Relaxed structures: In3Al4P3As4

Hydrostatic pressure was applied to In3Al4P3As4. The atoms and the lattice relaxed at each pressure.

In3Al4P3As4 (R3m), at 1.5 GPa, relaxed in PBEsol (VASP):
{"group": "R3m", "cell": {"a": 4.045, "c": 69.56}, "sites": [["Al", "3a", 0, 0, 0.1441], ["Al", "3a", 0, 0, 0.431], ["Al", "3a", 0, 0, 0.5704], ["Al", "3a", 0, 0, 0.8572], ["As", "3a", 0, 0, 0.1089], ["As", "3a", 0, 0, 0.3961], ["As", "3a", 0, 0, 0.5352], ["As", "3a", 0, 0, 0.822], ["In", "3a", 0, 0, 0.2832], ["In", "3a", 0, 0, 0.7147], ["In", "3a", 0, 0, 0.9991], ["P", "3a", 0, 0, 0.2467], ["P", "3a", 0, 0, 0.6786], ["P", "3a", 0, 0, 0.9628]]}

In3Al4P3As4 (R3m), at 3 GPa, relaxed in PBEsol (VASP):
{"group": "R3m", "cell": {"a": 4.02, "c": 69.141}, "sites": [["Al", "3a", 0, 0, 0.1428], ["Al", "3a", 0, 0, 0.4296], ["Al", "3a", 0, 0, 0.5689], ["Al", "3a", 0, 0, 0.8559], ["As", "3a", 0, 0, 0.178], ["As", "3a", 0, 0, 0.4648], ["As", "3a", 0, 0, 0.6038], ["As", "3a", 0, 0, 0.8911], ["In", "3a", 0, 0, 0.001], ["In", "3a", 0, 0, 0.2853], ["In", "3a", 0, 0, 0.7168], ["P", "3a", 0, 0, 0.0372], ["P", "3a", 0, 0, 0.3214], ["P", "3a", 0, 0, 0.7533]]}

In3Al4P3As4 (R3m), at 4.5 GPa, relaxed in PBEsol (VASP):
{"group": "R3m", "cell": {"a": 3.996, "c": 68.75}, "sites": [["Al", "3a", 0, 0, 0.1441], ["Al", "3a", 0, 0, 0.4311], ["Al", "3a", 0, 0, 0.5704], ["Al", "3a", 0, 0, 0.8572], ["As", "3a", 0, 0, 0.109], ["As", "3a", 0, 0, 0.3962], ["As", "3a", 0, 0, 0.5352], ["As", "3a", 0, 0, 0.8221], ["In", "3a", 0, 0, 0.2831], ["In", "3a", 0, 0, 0.7147], ["In", "3a", 0, 0, 0.999], ["P", "3a", 0, 0, 0.2466], ["P", "3a", 0, 0, 0.6786], ["P", "3a", 0, 0, 0.9628]]}
